Relaxed structures: RuZr

Films of RuZr with (110) faces were cut to different thicknesses. Each has the bulk's composition, and bare surfaces. The in-plane lattice was held at the bulk's, and all atoms relaxed.

The (110) surface of RuZr (Pm-3m), 6.9 Å film, relaxed in PBEsol (GPAW):
6
Lattice="3.2295 0 0 0 4.5672 0 0 0 17.5711" pbc="T T F"
Zr 1.615 0 6.482
Ru 0 2.284 6.651
Ru 0 0 8.786
Zr 1.615 2.284 8.786
Ru 0 2.284 10.921
Zr 1.615 0 11.089

The (110) surface of RuZr (Pm-3m), 11.4 Å film, relaxed in PBEsol (GPAW):
10
Lattice="3.2295 0 0 0 4.5672 0 0 0 22.1423" pbc="T T F"
Zr 1.615 0 6.468
Ru 0 2.284 6.685
Ru 0 0 8.778
Zr 1.615 2.284 8.769
Zr 1.615 0 11.071
Ru 0 2.284 11.071
Ru 0 0 13.364
Zr 1.615 2.284 13.373
Ru 0 2.284 15.457
Zr 1.615 0 15.674
